Relaxed structures: Ti2V3C4

Films of Ti2V3C4 with (001) faces were cut to different thicknesses. Each has the bulk's composition, and bare surfaces. Indices refer to the conventional cell of the ordered crystal (C2/m). The in-plane lattice was held at the bulk's, and all atoms relaxed.

The (001) surface of Ti2V3C4 (C2/m), 6.3 Å film, relaxed in r2SCAN:
9
Lattice="2.9595 0 0 -1.4798 4.8976 0 0 0 17.9571" pbc="T T F"
Ti 1.48 3.138 6.586
C 0 4.443 6.997
V 0 0.783 7.816
C 1.48 2.133 8.358
V 0 3.496 8.979
C 1.48 4.859 9.599
V 1.48 1.311 10.141
C 0 2.549 10.96
Ti 1.48 3.854 11.371

The (001) surface of Ti2V3C4 (C2/m), 6.3 Å film, relaxed in PBEsol:
9
Lattice="2.9369 0 0 -1.4684 4.8626 0 0 0 17.9571" pbc="T T F"
Ti 1.468 3.103 6.592
C 0 4.407 7.013
V 0 0.766 7.822
C 1.468 2.122 8.359
V 0 3.471 8.979
C 1.468 4.82 9.598
V 1.468 1.314 10.135
C 0 2.535 10.944
Ti 1.468 3.839 11.365

The (001) surface of Ti2V3C4 (C2/m), 12.7 Å film, relaxed in r2SCAN:
18
Lattice="2.9595 0 0 -1.4798 4.8976 0 0 0 24.2848" pbc="T T F"
Ti 1.48 3.107 6.565
C 0 4.412 6.977
V 0 0.746 7.78
C 1.48 2.118 8.328
V 0 3.464 9
C 1.48 4.836 9.571
V 1.48 1.279 10.105
C 0 2.546 10.856
Ti 1.48 3.847 11.457
Ti 0 1.744 12.828
C 1.48 3.045 13.428
V 0 4.311 14.18
C 0 0.755 14.713
V 1.48 2.127 15.284
C 0 3.473 15.957
V 1.48 4.845 16.505
C 1.48 1.178 17.308
Ti 0 2.483 17.72

The (001) surface of Ti2V3C4 (C2/m), 12.7 Å film, relaxed in PBEsol:
18
Lattice="2.9369 0 0 -1.4684 4.8626 0 0 0 24.2848" pbc="T T F"
Ti 1.468 3.086 6.592
C 0 4.387 7.015
V 0 0.742 7.814
C 1.468 2.11 8.351
V 0 3.447 9.014
C 1.468 4.801 9.593
V 1.468 1.275 10.124
C 0 2.53 10.863
Ti 1.468 3.825 11.464
Ti 0 1.726 12.821
C 1.468 3.021 13.422
V 0 4.275 14.16
C 0 0.75 14.691
V 1.468 2.104 15.271
C 0 3.441 15.933
V 1.468 4.808 16.471
C 1.468 1.164 17.27
Ti 0 2.465 17.693

The (001) surface of Ti2V3C4 (C2/m), 19.0 Å film, relaxed in r2SCAN:
27
Lattice="2.9595 0 0 -1.4798 4.8976 0 0 0 30.6125" pbc="T T F"
Ti 1.48 3.105 6.54
C 0 4.409 6.956
V 0 0.742 7.759
C 1.48 2.113 8.306
V 0 3.459 8.973
C 1.48 4.831 9.55
V 1.48 1.279 10.086
C 0 2.543 10.834
Ti 1.48 3.845 11.43
Ti 0 1.738 12.814
C 1.48 3.029 13.408
V 0 4.288 14.152
C 0 0.741 14.677
V 1.48 2.095 15.306
C 0 3.448 15.936
V 1.48 4.798 16.46
C 1.48 1.16 17.205
Ti 0 2.451 17.798
Ti 1.48 0.344 19.182
C 0 1.646 19.778
V 1.48 2.91 20.527
C 0 4.256 21.063
V 0 0.73 21.639
C 1.48 2.076 22.307
V 0 3.447 22.853
C 1.48 4.678 23.656
Ti 1.48 1.084 24.072

The (001) surface of Ti2V3C4 (C2/m), 19.0 Å film, relaxed in PBEsol:
27
Lattice="2.9369 0 0 -1.4684 4.8626 0 0 0 30.6125" pbc="T T F"
Ti 1.468 3.084 6.589
C 0 4.384 7.016
V 0 0.739 7.814
C 1.468 2.107 8.35
V 0 3.443 9.009
C 1.468 4.798 9.592
V 1.468 1.276 10.126
C 0 2.529 10.862
Ti 1.468 3.825 11.46
Ti 0 1.721 12.825
C 1.468 3.008 13.423
V 0 4.258 14.156
C 0 0.739 14.68
V 1.468 2.08 15.306
C 0 3.42 15.932
V 1.468 4.764 16.457
C 1.468 1.151 17.19
Ti 0 2.439 17.787
Ti 1.468 0.335 19.153
C 0 1.63 19.751
V 1.468 2.883 20.487
C 0 4.224 21.02
V 0 0.716 21.604
C 1.468 2.052 22.263
V 0 3.42 22.799
C 1.468 4.638 23.596
Ti 1.468 1.075 24.024
